Relaxed structures: TiSiTaC3

One point defect at a time was put into TiSiTaC3: C vacancy (next to 2 Si and 2 Ta); Ta-on-Ti antisite; Ta vacancy. The perfect cell has 30 atoms. Its lattice was held, and the atoms relaxed.

TiSiTaC3 (Imm2), relaxed in PBE (VASP):
{"group": "Imm2", "cell": {"a": 3.264, "b": 3.269, "c": 14.26}, "sites": [["C", "2a", 0, 0, 0.3437], ["C", "2a", 0, 0, 0.6658], ["C", "2a", 0, 0, 0.9903], ["Si", "2b", 0, 0.5, 0.4199], ["Ta", "2b", 0, 0.5, 0.7513], ["Ti", "2b", 0, 0.5, 0.0789]]}

A neutral C vacancy (next to 2 Si and 2 Ta) in TiSiTaC3 (Imm2), 30-atom cell, relaxed in PBE (VASP):
29
Lattice="-3.2692 -6.5282 0 6.5384 -3.2641 0 -1.6346 4.8962 7.1299" pbc="T T T"
Ti -1.616 -6.544 1.138
Ti 1.616 -6.512 1.138
Ti -1.64 -3.257 1.142
Ti 1.635 -3.264 1.103
Ti 4.91 -3.271 1.142
C -1.623 -4.9 2.376
C 1.601 -4.872 2.368
C 1.668 -1.657 2.368
C -1.635 -1.632 2.399
C 4.892 -1.628 2.376
Ta 0 -5.063 3.605
Ta 3.239 -4.853 3.601
Ta 0.03 -1.676 3.601
Ta 3.269 -1.465 3.605
Ta 0 1.632 3.597
C 0.041 -3.332 4.9
C -3.134 -3.241 4.89
C 3.228 -3.196 4.9
C -0.136 -0.023 4.89
Si 1.502 -0.016 5.931
Si -1.502 3.28 5.931
Si -1.551 -3.273 5.982
Si 1.635 -3.264 5.985
Si -1.718 0.009 5.982
C 1.63 -4.91 6.992
C -1.635 -1.632 6.996
C 1.639 -1.619 6.992
C 1.657 1.606 6.971
C -1.657 1.659 6.971

A neutral Ta-on-Ti antisite in TiSiTaC3 (Imm2), 30-atom cell, relaxed in PBE (VASP):
30
Lattice="-3.2692 -6.5282 0 6.5384 -3.2641 0 -1.6346 4.8962 7.1299" pbc="T T T"
Ti -1.646 -6.524 1.135
Ta 1.635 -6.528 1.13
Ti -1.623 -3.268 1.135
Ti 1.634 -3.25 1.113
Ti 4.904 -3.278 1.113
C -1.635 -4.896 2.369
C 1.633 -4.879 2.365
C -1.635 -1.631 2.366
C 1.635 -1.633 2.366
C 4.906 -1.649 2.365
Ta -0.005 -4.898 3.598
Ta 3.273 -4.899 3.594
Ta 0 -1.632 3.583
Ta 3.265 -1.63 3.594
Ta 0.005 1.634 3.598
C -3.266 -3.261 4.911
C 0.001 -3.262 4.907
C 3.269 -3.264 4.905
C -0.001 -0.002 4.907
C 3.266 -0.003 4.911
Si -1.632 -3.277 5.975
Si 1.635 -3.281 5.975
Si -1.635 0.016 5.975
Si 1.632 0.013 5.975
Si -1.635 3.264 5.988
C 1.639 -4.898 6.987
C -1.641 -1.63 6.977
C 1.641 -1.634 6.977
C -1.639 1.634 6.987
C 1.635 1.632 6.986

A neutral Ta vacancy in TiSiTaC3 (Imm2), 30-atom cell, relaxed in PBE (VASP):
29
Lattice="-3.2692 -6.5282 0 6.5384 -3.2641 0 -1.6346 4.8962 7.1299" pbc="T T T"
Ti -1.633 -6.552 1.139
Ti 1.648 -6.534 1.122
Ti -1.635 -3.264 1.14
Ti 1.621 -3.258 1.122
Ti 4.902 -3.241 1.139
C 1.543 -1.651 2.217
C 4.996 -1.613 2.217
C -1.667 -4.9 2.408
C 1.635 -4.896 2.385
C -1.602 -1.629 2.408
Ta -0.002 -4.938 3.614
Ta 3.271 -4.854 3.614
Ta 0.08 -1.633 3.565
Ta -0.08 1.633 3.565
C -3.281 -3.263 4.899
C 0.012 -3.265 4.899
C 0 0 4.887
C 3.261 -3.399 4.962
C 3.278 0.135 4.962
Si -1.635 -3.264 6
Si 1.677 -3.271 5.984
Si -1.672 -0.024 5.954
Si 1.672 0.024 5.954
Si -1.677 3.271 5.984
C 1.635 -4.896 7.036
C -1.614 -1.646 7.014
C 1.679 -1.607 6.991
C -1.679 1.607 6.991
C 1.614 1.646 7.014
